Relaxed structures: Zn3As2

In Zn3As2, every As atom was replaced by P or Sb. Each began in the structure of Zn3As2, and the atoms and the lattice relaxed within its symmetry.

Zn3As2 (Pn-3m), unstable to distortion according to a learned potential, relaxed in PBE+D3 (Quantum ESPRESSO):
{"group": "Pn-3m", "origin": 2, "cell": {"a": 5.863}, "sites": [["As", "4b", 0, 0, 0], ["Zn", "6d", 0.25, 0.25, 0.75]]}

Zn3As2 (Pn-3m), unstable to distortion according to a learned potential, relaxed in PBE (CP2K):
{"group": "Pn-3m", "origin": 2, "cell": {"a": 5.958}, "sites": [["As", "4b", 0, 0, 0], ["Zn", "6d", 0.25, 0.25, 0.75]]}

Zn3P2 (Pn-3m), unstable to distortion according to a learned potential, relaxed in PBE+D3 (Quantum ESPRESSO):
{"group": "Pn-3m", "origin": 2, "cell": {"a": 5.627}, "sites": [["P", "4b", 0, 0, 0], ["Zn", "6d", 0.25, 0.25, 0.75]]}

Zn3P2 (Pn-3m), unstable to distortion according to a learned potential, relaxed in PBE (CP2K):
{"group": "Pn-3m", "origin": 2, "cell": {"a": 5.72}, "sites": [["P", "4b", 0, 0, 0], ["Zn", "6d", 0.25, 0.25, 0.75]]}

Zn3Sb2 (Pn-3m), unstable to distortion according to a learned potential, relaxed in PBE+D3 (Quantum ESPRESSO):
{"group": "Pn-3m", "origin": 2, "cell": {"a": 6.282}, "sites": [["Sb", "4b", 0, 0, 0], ["Zn", "6d", 0.25, 0.25, 0.75]]}

Zn3Sb2 (Pn-3m), unstable to distortion according to a learned potential, relaxed in PBE (CP2K):
{"group": "Pn-3m", "origin": 2, "cell": {"a": 6.394}, "sites": [["Sb", "4b", 0, 0, 0], ["Zn", "6d", 0.25, 0.25, 0.75]]}

Zn3P2 (Pn-3m), held on the lattice of Zn3As2, relaxed in r2SCAN (VASP):
{"group": "Pn-3m", "origin": 2, "cell": {"a": 5.856}, "sites": [["P", "4b", 0, 0, 0], ["Zn", "6d", 0.25, 0.25, 0.75]]}

Zn3P2 (Pn-3m), held on the lattice of Zn3As2, relaxed in PBEsol (GPAW):
{"group": "Pn-3m", "origin": 2, "cell": {"a": 5.838}, "sites": [["P", "4b", 0, 0, 0], ["Zn", "6d", 0.25, 0.25, 0.75]]}

Zn3P2 (Pn-3m), held on the lattice of Zn3As2, relaxed in PBE+D3 (Quantum ESPRESSO):
{"group": "Pn-3m", "origin": 2, "cell": {"a": 5.863}, "sites": [["P", "4b", 0, 0, 0], ["Zn", "6d", 0.25, 0.25, 0.75]]}

Zn3P2 (Pn-3m), held on the lattice of Zn3As2, relaxed in PBE (CP2K):
{"group": "Pn-3m", "origin": 2, "cell": {"a": 5.959}, "sites": [["P", "4b", 0, 0, 0], ["Zn", "6d", 0.25, 0.25, 0.75]]}
